Relaxed structures: CuZr

A uniaxial stress strained CuZr along [001]. Positive strain is tensile. The atoms and the rest of the lattice relaxed, so that the only stress is the imposed one.

CuZr (Cmcm), +1% uniaxial strain along [001], relaxed in PBEsol (GPAW):
{"group": "Cmcm", "cell": {"a": 3.175, "b": 10.362, "c": 4.126}, "sites": [["Cu", "4c", 0, 0.0706, 0.25], ["Zr", "4c", 0, 0.3485, 0.25]]}

CuZr (Cmcm), +2% uniaxial strain along [001], relaxed in PBEsol (GPAW):
{"group": "Cmcm", "cell": {"a": 3.162, "b": 10.339, "c": 4.167}, "sites": [["Cu", "4c", 0, 0.4289, 0.75], ["Zr", "4c", 0, 0.1511, 0.75]]}

CuZr (Cmcm), +3% uniaxial strain along [001], relaxed in PBEsol (GPAW):
{"group": "Cmcm", "cell": {"a": 3.149, "b": 10.317, "c": 4.208}, "sites": [["Cu", "4c", 0, 0.4284, 0.75], ["Zr", "4c", 0, 0.1507, 0.75]]}

CuZr (Cmcm), +3% uniaxial strain along [001], other dimensions held, relaxed in PBEsol (GPAW):
{"group": "Cmcm", "cell": {"a": 3.186, "b": 10.395, "c": 4.208}, "sites": [["Cu", "4c", 0, 0.0713, 0.25], ["Zr", "4c", 0, 0.3495, 0.25]]}
